Relaxed structures: ThFe2Si2

One point defect at a time was put into ThFe2Si2: Si vacancy; Fe-on-Th antisite; Fe interstitial. The perfect cell has 25 atoms. Its lattice was held, and the atoms relaxed.

A neutral Si vacancy in ThFe2Si2 (I4/mmm), 25-atom cell, spin-polarized, relaxed in PBEsol:
{"group": "I4", "cell": {"a": 8.945, "c": 9.514}, "sites": [["Fe", "4b", 0, 0.5, 0.2474], ["Fe", "8c", 0.0903, 0.1781, 0.256], ["Fe", "8c", 0.0989, 0.2034, 0.75], ["Si", "2a", 0, 0, 0.6436], ["Si", "8c", 0.0989, 0.7004, 0.1349], ["Si", "8c", 0.1059, 0.6966, 0.8601], ["Th", "2a", 0, 0, 0.9898], ["Th", "8c", 0.1015, 0.6992, 0.5014]]}

A neutral Fe-on-Th antisite in ThFe2Si2 (I4/mmm), 25-atom cell, spin-polarized, relaxed in PBEsol:
25
Lattice="-6.0008 -4.7568 2.0003 -6.0008 4.7568 2.0003 -2.0003 4.7568 -6.0008" pbc="T T T"
Si -4.028 3.45 -3.968
Si -8.016 3.451 -3.974
Si -8.016 6.074 -3.974
Fe -6.048 2.348 -3.947
Fe -6.048 7.177 -3.947
Si -10.029 1.318 -1.967
Si -1.996 1.3 -1.963
Fe -8.021 2.383 -1.982
Th -5.994 4.762 -1.981
Fe -8.021 7.142 -1.982
Si -6.026 1.308 -1.94
Fe -4.011 2.38 -1.949
Th -10.023 4.762 -1.946
Th -8.027 0.005 0.033
Th -4.009 0.005 0.03
Si -7.997 3.468 0.037
Fe -6.003 -2.418 0.068
Fe -10.012 2.388 0.051
Fe -6.003 2.429 0.068
Si -12.027 3.46 0.06
Si -4.007 3.471 0.052
Fe -6.044 4.762 1.346
Fe -7.99 -2.391 2.036
Fe -7.99 2.402 2.036
Si -10.008 1.297 2.053

A neutral Fe interstitial in ThFe2Si2 (I4/mmm), 25-atom cell, relaxed in PBEsol:
{"group": "C2/m", "cell": {"a": 12.651, "b": 9.514, "c": 8.945, "beta": 135.0}, "sites": [["Fe", "2c", 0, 0, 0.5], ["Fe", "4h", 0, 0.2652, 0.5], ["Fe", "8j", 0.102, 0.2512, 0.3043], ["Fe", "8j", 0.1971, 0.2424, 0.092], ["Si", "4g", 0, 0.3511, 0], ["Si", "8j", 0.0968, 0.1424, 0.7868], ["Si", "8j", 0.2028, 0.3638, 0.6065], ["Th", "2a", 0, 0, 0], ["Th", "4i", 0.0983, 0.5, 0.8003], ["Th", "4i", 0.2297, 0, 0.619]]}

A neutral Fe interstitial in ThFe2Si2 (I4/mmm), 25-atom cell, relaxed in r2SCAN:
{"group": "C2/m", "cell": {"a": 12.752, "b": 9.566, "c": 9.017, "beta": 135.0}, "sites": [["Fe", "2c", 0, 0, 0.5], ["Fe", "4h", 0, 0.2663, 0.5], ["Fe", "8j", 0.102, 0.2509, 0.3043], ["Fe", "8j", 0.1971, 0.2411, 0.0919], ["Si", "4g", 0, 0.3476, 0], ["Si", "8j", 0.0964, 0.1449, 0.7851], ["Si", "8j", 0.2025, 0.3624, 0.6057], ["Th", "2a", 0, 0, 0], ["Th", "4i", 0.0983, 0.5, 0.8002], ["Th", "4i", 0.229, 0, 0.6197]]}
